Tetragonal CrWFe2Ga4Ge4 from first principles

CrWFe2Ga4Ge4 was built from MoFeGa2Ge2 (P-4m2; itself made from MnAlGe by substitution) by replacing 50% of the Mo by W in an ordered pattern, then replacing Mo by Cr.

Method
VASP relaxed the cell in LDA, with PBE PAW potentials (Cr_pv, Fe, Ga_d, Ge_d, W_sv), a 500 eV cutoff, Gaussian smearing of 0.1 eV. That geometry also served for r2SCAN (VASP) and PBE (GPAW). A copy was also relaxed with the machine-learned potential MACE-MPA-0.

Computing times, on virtual CPUs of a shared server
Method | k-points | One run
LDA (VASP) | 6×6×6 | not given
PBE (GPAW) | 6×6×6 | 4.4 min on 6 CPUs
r2SCAN (VASP) | 6×6×6 | not given
MACE-MPA-0 | n/a | under 1 s on 1 CPU
One run is the wall time to compute the 12-atom cell from scratch, at fixed geometry with those k-points, plus any analysis of its bands, orbitals and charges, which differs between methods.

The density of states is a broadened average over interpolated bands, and can be 20% or more from the value at the Fermi level itself. The spins were started parallel, and another order may lie lower.

Structure
The crystal is tetragonal, I-42m (No. 121), with a = 5.559 Å, c = 11.396 Å. Its sites are Fe 4c (0, 1/2, 0); Ga 8i (0.244, 0.244, 0.3537); Ge 8i (0.255, 0.255, 0.1378); W 2a (0, 0, 0); Cr 2b (0, 0, 1/2).

Properties
Property | Method and value
Formation energy (eV/atom) | LDA gives −0.056, MACE-MPA-0 gives −0.017
Spin moment per atom (μB) | LDA gives 0.37, r2SCAN gives 0.48, PBE gives 0.42
Volume per atom (Å³) | LDA gives 14.67, MACE-MPA-0 gives 15.32
Density of states within 0.4 eV of E_F (states/eV per atom) | LDA gives 0.63, r2SCAN gives 0.35, PBE gives 0.48

It has no band gap in LDA.

Stability
At 0 K, MACE-MPA-0 finds a vibration that is very soft or unstable.